Relaxed structures: Sc3Cu2Ga9

In Sc3Cu2Ga9, one Sc atom in 6 (next to 2 Cu and 10 Ga) was replaced by Y, Zr or Hf. All runs used one cell of 28 atoms, in which the atoms and the lattice relaxed.

Sc3Cu2Ga9 (C2/m), relaxed in r2SCAN:
{"group": "C2/m", "cell": {"a": 10.544, "b": 11.727, "c": 4.013, "beta": 112.28}, "sites": [["Cu", "4i", 0.2077, 0.5, 0.208], ["Ga", "2d", 0, 0.5, 0.5], ["Ga", "8j", 0.1252, 0.1575, 0.6252], ["Ga", "8j", 0.2172, 0.3663, 0.7178], ["Sc", "2a", 0, 0, 0], ["Sc", "4g", 0, 0.3164, 0]]}

Sc3Cu2Ga9 (C2/m), relaxed in PBEsol:
{"group": "C2/m", "cell": {"a": 10.523, "b": 11.626, "c": 3.983, "beta": 112.16}, "sites": [["Cu", "4i", 0.2042, 0.5, 0.2044], ["Ga", "2d", 0, 0.5, 0.5], ["Ga", "8j", 0.125, 0.1556, 0.6252], ["Ga", "8j", 0.2164, 0.3651, 0.7167], ["Sc", "2a", 0, 0, 0], ["Sc", "4g", 0, 0.3148, 0]]}

Y substituting for Sc (next to 2 Cu and 10 Ga) in Sc3Cu2Ga9 (C2/m), 1 in 6, relaxed in r2SCAN:
28
Lattice="2.0187 4.8891 -5.8937 2.0187 4.8891 5.8937 8.0857 -0.0044 0" pbc="T T T"
Ga 4.099 3.654 -4.04
Ga 8.027 3.66 -4.046
Ga 4.096 6.114 -4.046
Ga 8.024 6.12 -4.04
Y 2.019 4.889 -2.186
Sc 6.062 4.887 -2.145
Ga 8.054 2.708 -1.58
Ga 4.069 7.065 -1.58
Ga 4.075 2.762 -1.535
Ga 8.048 7.011 -1.535
Cu 2.002 2.827 0.014
Cu 6.079 2.837 0.004
Ga 8.035 4.816 0.022
Ga 4.088 4.958 0.022
Cu 6.045 6.937 0.004
Cu 10.121 6.947 0.014
Ga 4.042 2.811 1.55
Ga 8.081 6.963 1.55
Ga 8.084 2.695 1.591
Ga 4.039 7.078 1.591
Sc 2.019 4.889 2.137
Sc 6.062 4.887 2.166
Ga 8.071 3.63 4.02
Ga 4.053 3.693 4.03
Ga 4.052 6.144 4.02
Ga 8.071 6.081 4.03
Sc 2.019 4.889 5.885
Sc 6.062 4.887 5.871

Y substituting for Sc (next to 2 Cu and 10 Ga) in Sc3Cu2Ga9 (C2/m), 1 in 6, relaxed in PBEsol:
28
Lattice="2.0035 4.8832 -5.8394 2.0035 4.8832 5.8394 8.0245 -0.0043 0" pbc="T T T"
Ga 4.063 3.651 -4.024
Ga 7.971 3.659 -4.028
Ga 4.061 6.103 -4.028
Ga 7.968 6.111 -4.024
Y 2.004 4.883 -2.181
Sc 6.016 4.881 -2.147
Ga 7.994 2.72 -1.574
Ga 4.037 7.042 -1.574
Ga 4.042 2.761 -1.543
Ga 7.989 7.001 -1.543
Cu 1.993 2.856 0.013
Cu 6.027 2.87 0.004
Ga 7.975 4.828 0.02
Ga 4.056 4.934 0.02
Cu 6.005 6.892 0.004
Cu 10.038 6.906 0.013
Ga 8.024 2.707 1.581
Ga 4.01 2.809 1.559
Ga 8.022 6.953 1.559
Ga 4.007 7.055 1.581
Sc 2.004 4.883 2.136
Sc 6.016 4.881 2.164
Ga 8.014 3.629 4.002
Ga 4.019 3.689 4.017
Ga 4.018 6.133 4.002
Ga 8.012 6.073 4.017
Sc 2.004 4.883 5.832
Sc 6.016 4.881 5.817

Zr substituting for Sc (next to 2 Cu and 10 Ga) in Sc3Cu2Ga9 (C2/m), 1 in 6, relaxed in r2SCAN:
28
Lattice="1.9931 4.9251 -5.8429 1.9931 4.9251 5.8429 7.976 -0.0014 0" pbc="T T T"
Sc 5.981 4.924 -5.841
Ga 3.972 3.701 -4.007
Ga 7.993 3.704 -3.995
Ga 3.969 6.145 -3.995
Ga 7.991 6.147 -4.007
Zr 1.993 4.925 -2.113
Sc 5.981 4.924 -2.145
Ga 3.974 2.767 -1.565
Ga 7.988 7.081 -1.565
Ga 7.988 2.785 -1.548
Ga 3.974 7.064 -1.548
Cu 1.996 2.828 0.003
Cu 5.979 2.873 0
Ga 3.998 4.896 0.006
Ga 7.965 4.953 0.006
Cu 5.984 6.976 0
Cu 9.966 7.021 0.003
Ga 3.988 2.758 1.575
Ga 7.975 2.802 1.561
Ga 3.987 7.047 1.561
Ga 7.975 7.091 1.575
Sc 1.993 4.925 2.114
Sc 5.981 4.924 2.125
Ga 3.983 3.675 3.992
Ga 7.982 3.723 3.992
Ga 3.98 6.126 3.992
Ga 7.979 6.174 3.992
Sc 1.993 4.925 5.835

Zr substituting for Sc (next to 2 Cu and 10 Ga) in Sc3Cu2Ga9 (C2/m), 1 in 6, relaxed in PBEsol:
28
Lattice="1.978 4.9134 -5.796 1.978 4.9134 5.796 7.9175 -0.0023 0" pbc="T T T"
Sc 5.937 4.912 -5.792
Ga 3.943 3.695 -3.996
Ga 7.934 3.696 -3.985
Ga 3.939 6.129 -3.985
Ga 7.931 6.129 -3.996
Zr 1.978 4.913 -2.114
Sc 5.937 4.912 -2.146
Ga 3.945 2.774 -1.565
Ga 7.929 2.784 -1.555
Ga 3.944 7.041 -1.555
Ga 7.929 7.051 -1.565
Cu 1.979 2.858 0.003
Cu 5.936 2.898 -0.001
Ga 3.966 4.892 0.006
Ga 7.907 4.933 0.006
Cu 5.937 6.926 -0.001
Cu 9.894 6.966 0.003
Ga 3.959 2.762 1.574
Ga 7.916 2.8 1.567
Ga 3.958 7.025 1.567
Ga 7.915 7.063 1.574
Sc 1.978 4.913 2.119
Sc 5.937 4.912 2.126
Ga 3.956 3.669 3.981
Ga 7.92 3.714 3.982
Ga 3.953 6.11 3.982
Ga 7.917 6.155 3.981
Sc 1.978 4.913 5.785

Hf substituting for Sc (next to 2 Cu and 10 Ga) in Sc3Cu2Ga9 (C2/m), 1 in 6, relaxed in r2SCAN:
28
Lattice="1.9908 4.9245 -5.8343 1.9908 4.9245 5.8343 7.9664 -0.0013 0" pbc="T T T"
Sc 5.974 4.924 -5.824
Ga 3.949 3.702 -4
Ga 8.002 3.703 -3.988
Ga 3.946 6.145 -3.988
Ga 7.999 6.146 -4
Hf 1.991 4.924 -2.097
Sc 5.974 4.924 -2.148
Ga 3.963 2.758 -1.576
Ga 7.985 7.089 -1.576
Ga 7.985 2.801 -1.542
Ga 3.963 7.047 -1.542
Cu 2 2.839 -0.004
Cu 5.965 2.875 -0.001
Ga 3.993 4.869 0.002
Ga 7.955 4.978 0.002
Cu 5.983 6.973 -0.001
Cu 9.948 7.008 -0.004
Ga 7.966 2.826 1.548
Ga 3.982 7.022 1.548
Ga 3.982 2.74 1.583
Ga 7.966 7.107 1.583
Sc 1.991 4.924 2.115
Sc 5.974 4.924 2.126
Ga 3.972 3.669 3.988
Ga 7.978 3.73 3.99
Ga 3.97 6.118 3.99
Ga 7.976 6.178 3.988
Sc 1.991 4.924 5.828

Hf substituting for Sc (next to 2 Cu and 10 Ga) in Sc3Cu2Ga9 (C2/m), 1 in 6, relaxed in PBEsol:
28
Lattice="1.9764 4.9134 -5.788 1.9764 4.9134 5.788 7.9106 -0.002 0" pbc="T T T"
Sc 5.932 4.912 -5.777
Ga 3.925 3.696 -3.989
Ga 7.941 3.695 -3.98
Ga 3.922 6.13 -3.98
Ga 7.938 6.129 -3.989
Hf 1.976 4.913 -2.102
Sc 5.932 4.912 -2.148
Ga 3.938 2.766 -1.575
Ga 7.927 2.798 -1.551
Ga 3.937 7.027 -1.551
Ga 7.926 7.059 -1.575
Cu 1.983 2.871 -0.004
Cu 5.926 2.901 -0.002
Ga 3.964 4.871 0.003
Ga 7.899 4.954 0.003
Cu 5.937 6.924 -0.002
Cu 9.881 6.954 -0.004
Ga 3.955 2.749 1.579
Ga 7.91 2.822 1.557
Ga 3.954 7.003 1.557
Ga 7.909 7.076 1.579
Sc 1.976 4.913 2.12
Sc 5.932 4.912 2.129
Ga 3.947 3.666 3.978
Ga 7.919 3.72 3.982
Ga 3.944 6.104 3.982
Ga 7.917 6.159 3.978
Sc 1.976 4.913 5.781
